Relaxed structures: MnOTe

Biaxial strain was applied to MnOTe in the (001) plane. Positive strain is tensile. The atoms and the rest of the lattice relaxed, so that the only stress is the imposed one.

MnOTe (Imm2), -2% biaxial strain in the (001) plane, spin-polarized, relaxed in PBEsol (VASP):
{"group": "I-4m2", "cell": {"a": 6.742, "c": 9.734}, "sites": [["Mn", "8i", 0, 0.2935, 0.3461], ["O", "8i", 0, 0.3024, 0.1501], ["Te", "8i", 0, 0.2552, 0.6199]]}

MnOTe (Imm2), -1% biaxial strain in the (001) plane, spin-polarized, relaxed in PBEsol (VASP):
{"group": "I-4m2", "cell": {"a": 6.811, "c": 9.657}, "sites": [["Mn", "8i", 0, 0.2058, 0.0964], ["O", "8i", 0, 0.1948, 0.899], ["Te", "8i", 0, 0.2477, 0.3721]]}

MnOTe (Imm2), +1% biaxial strain in the (001) plane, spin-polarized, relaxed in PBEsol (VASP):
{"group": "I-4m2", "cell": {"a": 6.949, "c": 9.476}, "sites": [["Mn", "8i", 0, 0.2043, 0.903], ["O", "8i", 0, 0.1896, 0.1035], ["Te", "8i", 0, 0.2543, 0.623]]}

MnOTe (Imm2), +2% biaxial strain in the (001) plane, spin-polarized, relaxed in PBEsol (VASP):
{"group": "Imm2", "cell": {"a": 7.018, "b": 7.018, "c": 9.368}, "sites": [["Mn", "4c", 0.2033, 0.5, 0.0973], ["Mn", "4d", 0, 0.2967, 0.9027], ["O", "4c", 0.1871, 0.5, 0.895], ["O", "4d", 0, 0.3128, 0.105], ["Te", "4c", 0.2419, 0, 0.88], ["Te", "4d", 0, 0.2421, 0.62]]}

MnOTe (Imm2), +2% biaxial strain in the (001) plane, other dimensions held, spin-polarized, relaxed in PBEsol (VASP):
{"group": "Imm2", "cell": {"a": 7.018, "b": 7.018, "c": 9.572}, "sites": [["Mn", "4c", 0.2037, 0, 0.0975], ["Mn", "4d", 0, 0.2037, 0.9026], ["O", "4c", 0.1869, 0, 0.8985], ["O", "4d", 0, 0.1869, 0.1014], ["Te", "4c", 0.2442, 0.5, 0.8766], ["Te", "4d", 0, 0.2557, 0.6235]]}
